Relaxed structures: CoAsS

The crystal structure of CoAsS was changed from Pca21 to P21, P2/m, Pmn21 or P213. The composition was held, and the atoms and the lattice relaxed within each structure's symmetry.

CoAsS (Pca21), relaxed in PBEsol (GPAW):
{"group": "Pca2_1", "cell": {"a": 5.508, "b": 5.512, "c": 5.502}, "sites": [["As", "4a", 0.1223, 0.6288, 0.8821], ["Co", "4a", 0.0077, 0.2378, 0.0013], ["S", "4a", 0.1193, 0.1284, 0.6236]]}

CoAsS (Pmn21), started as P21, relaxed in PBEsol (GPAW):
{"group": "Pmn2_1", "cell": {"a": 3.446, "b": 4.536, "c": 5.502}, "sites": [["As", "2a", 0, 0.0387, 0.8709], ["Co", "2a", 0, 0.2655, 0.497], ["S", "2a", 0, 0.4533, 0.1259]]}

CoAsS (P2/m), relaxed in r2SCAN (VASP):
{"group": "P2/m", "cell": {"a": 4.778, "b": 3.344, "c": 5.607, "beta": 94.21}, "sites": [["As", "2n", 0.2943, 0.5, 0.8652], ["Co", "1a", 0, 0, 0], ["Co", "1h", 0.5, 0.5, 0.5], ["S", "2m", 0.2217, 0, 0.3607]]}

CoAsS (P2/m), relaxed in PBEsol (GPAW):
{"group": "P2/m", "cell": {"a": 4.71, "b": 3.345, "c": 5.559, "beta": 94.18}, "sites": [["As", "2n", 0.2914, 0.5, 0.8634], ["Co", "1a", 0, 0, 0], ["Co", "1h", 0.5, 0.5, 0.5], ["S", "2m", 0.2195, 0, 0.3622]]}

CoAsS (P213), relaxed in PBEsol (GPAW):
{"group": "P2_13", "cell": {"a": 5.506}, "sites": [["As", "4a", 0.1226, 0.6226, 0.8774], ["Co", "4a", 0.0091, 0.0091, 0.0091], ["S", "4a", 0.1197, 0.8803, 0.3803]]}
